Relaxed structures: VMoO5

In VMoO5, one Mo atom in 4 was replaced by Gd or Lu. All runs used one cell of 28 atoms, in which the atoms and the lattice relaxed.

VMoO5 (P4/n), spin-polarized, relaxed in PBEsol:
{"group": "P4/n", "origin": 2, "cell": {"a": 6.576, "c": 4.435}, "sites": [["Mo", "2a", 0.25, 0.75, 0], ["O", "2c", 0.25, 0.25, 0.3049], ["O", "8g", 0.031, 0.7473, 0.234], ["V", "2c", 0.25, 0.25, 0.6646]]}

VMoO5 (P4/n), spin-polarized, relaxed in HSE06 (doubtful):
{"group": "P4/n", "origin": 2, "cell": {"a": 6.639, "c": 4.659}, "sites": [["Mo", "2a", 0.25, 0.75, 0], ["O", "2c", 0.25, 0.25, 0.3357], ["O", "8g", 0.0354, 0.7439, 0.2172], ["V", "2c", 0.25, 0.25, 0.6727]]}

Gd substituting for Mo in VMoO5 (P4/n), 1 in 4, spin-polarized, relaxed in PBEsol:
{"group": "I-4", "cell": {"a": 9.414, "c": 8.702}, "sites": [["Gd", "2d", 0, 0.5, 0.75], ["Mo", "2c", 0, 0.5, 0.25], ["Mo", "4e", 0, 0, 0.2504], ["O", "8g", 0.1015, 0.886, 0.1314], ["O", "8g", 0.1062, 0.8906, 0.6306], ["O", "8g", 0.1068, 0.3852, 0.3604], ["O", "8g", 0.1205, 0.3719, 0.9078], ["O", "8g", 0.2284, 0.7285, 0.8897], ["V", "8g", 0.249, 0.7497, 0.072]]}

Lu substituting for Mo in VMoO5 (P4/n), 1 in 4, spin-polarized, relaxed in PBEsol:
{"group": "I-4", "cell": {"a": 9.409, "c": 8.746}, "sites": [["Lu", "2d", 0, 0.5, 0.75], ["Mo", "2c", 0, 0.5, 0.25], ["Mo", "4e", 0, 0, 0.2502], ["O", "8g", 0.102, 0.8867, 0.1318], ["O", "8g", 0.1072, 0.8917, 0.6314], ["O", "8g", 0.1074, 0.3867, 0.3617], ["O", "8g", 0.1199, 0.3742, 0.8935], ["O", "8g", 0.2362, 0.7363, 0.8948], ["V", "8g", 0.2486, 0.2509, 0.923]]}

Lu substituting for Mo in VMoO5 (P4/n), 1 in 4, spin-polarized, relaxed in HSE06 (doubtful):
{"group": "I-4", "cell": {"a": 9.395, "c": 9.325}, "sites": [["Lu", "2d", 0, 0.5, 0.75], ["Mo", "2c", 0, 0.5, 0.25], ["Mo", "4e", 0, 0, 0.2501], ["O", "8g", 0.1028, 0.8888, 0.1401], ["O", "8g", 0.1047, 0.1093, 0.36], ["O", "8g", 0.1088, 0.3895, 0.3547], ["O", "8g", 0.1245, 0.3736, 0.8822], ["O", "8g", 0.2379, 0.738, 0.9161], ["V", "8g", 0.2498, 0.2501, 0.9159]]}
